Relaxed structures: Co3NiSi4

Films of Co3NiSi4 were cut with (001) or (100) faces. Each has the bulk's composition, and bare surfaces. The in-plane lattice was held at the bulk's, and all atoms relaxed.

The (001) surface of Co3NiSi4 (P21), 8.9 Å film, relaxed in PBE (Quantum ESPRESSO):
16
Lattice="4.4405 0 0 0 4.4457 0 0 0 20.6254" pbc="T T F"
Si 3.945 0.695 6.626
Ni 1.732 1.555 6.68
Si 1.782 3.766 7.264
Co 3.964 2.886 7.456
Co 0.471 0.644 8.792
Si 2.669 1.524 8.831
Si 0.443 2.915 9.587
Co 2.694 3.799 9.652
Si 4.027 0.692 11.038
Co 1.776 1.576 10.973
Co 3.998 2.866 11.833
Si 1.801 3.747 11.794
Co 0.505 0.663 13.17
Si 2.687 1.543 13.362
Ni 2.737 3.777 13.945
Si 0.524 2.918 14

The (100) surface of Co3NiSi4 (P21), 8.9 Å film, relaxed in PBE (Quantum ESPRESSO):
32
Lattice="4.4457 0 0 0 8.8967 0 0 0 21.109" pbc="T T F"
Si 0.493 3.273 6.336
Si 0.558 7.271 6.726
Co 2.74 3.055 6.755
Co 2.788 7.229 6.785
Si 1.878 5.204 7.08
Co 4.06 5.13 7.798
Ni 3.8 0.661 7.904
Si 1.569 1.526 7.872
Si 3.785 2.978 8.766
Si 3.669 7.331 8.802
Ni 1.515 8.326 8.762
Co 1.581 3.832 8.902
Si 2.904 0.724 10.15
Co 0.634 1.558 10.091
Si 2.933 5.192 10.086
Co 0.658 6.065 10.095
Co 2.881 2.861 11.014
Si 0.711 3.733 11.023
Co 2.857 7.367 11.018
Si 0.682 8.202 10.959
Co 3.804 5.094 12.207
Ni 3.738 0.599 12.347
Si 1.446 1.594 12.307
Si 1.562 5.947 12.343
Si 3.791 7.399 13.237
Ni 1.577 8.264 13.205
Co 1.837 3.796 13.311
Si 4.101 3.722 14.029
Co 0.565 1.696 14.324
Si 2.781 1.655 14.383
Co 0.517 5.87 14.354
Si 2.716 5.653 14.773
